Computed properties of Sr2Pb2O3S (Fmm2)

The starting structure is that of PbO (P4/nmm), with 1/4 of the O replaced by S and 1/2 of the Pb replaced by Sr in one ordered arrangement.

rev-vdW-DF2: plane-wave DFT (VASP), gave the structure
HSE06@PBE: hybrid DFT (GPAW), at the rev-vdW-DF2 geometry
r2SCAN+rVV10: meta-GGA DFT (VASP), at the rev-vdW-DF2 geometry

Computing times, on virtual CPUs of a shared server
Method | k-points | One run
rev-vdW-DF2 (VASP) | 6×6×6 | not given
r2SCAN+rVV10 (VASP) | 6×6×6 | not given
HSE06@PBE (GPAW) | 3×3×3 | 2.9 min on 4 CPUs
One run is the wall time to compute the 8-atom cell from scratch, at fixed geometry with those k-points, plus any analysis of its bands, orbitals and charges, which differs between methods.

Spin-orbit coupling is left out of the properties listed below, though the crystal holds Pb. The formation energy's elemental references include the S8 molecule.

The crystal is orthorhombic (Fmm2). Its primitive cell in JSON:
{"lattice_angstrom": [[4.2386, -3.1022, 4.1937], [-2.2705, -3.1021, 4.1937], [1.9681, -6.2044, 0.0]], "species": ["O", "O", "O", "S", "Sr", "Sr", "Pb", "Pb"], "fractional": [[0.0677, 0.0677, 0.4323], [0.5677, 0.5677, 0.9323], [0.4392, 0.4392, 0.5608], [0.8788, 0.8788, 0.1212], [0.3769, 0.8692, 0.6231], [0.8692, 0.3769, 0.1308], [0.172, 0.6285, 0.3715], [0.6285, 0.172, 0.828]]}

Property | Method and value
Band gap (eV) | rev-vdW-DF2 gives 0.64, HSE06@PBE gives 1.28, r2SCAN+rVV10 gives 0.84
Formation energy (eV/atom) | rev-vdW-DF2 gives −1.826
Volume per atom (Å³) | rev-vdW-DF2 gives 21.17
Harmonic-mean electron mass (m_e) | r2SCAN+rVV10 gives 0.351

In rev-vdW-DF2 the gap is direct; the valence edge is mainly O p and Pb s; the conduction edge is mainly Pb p.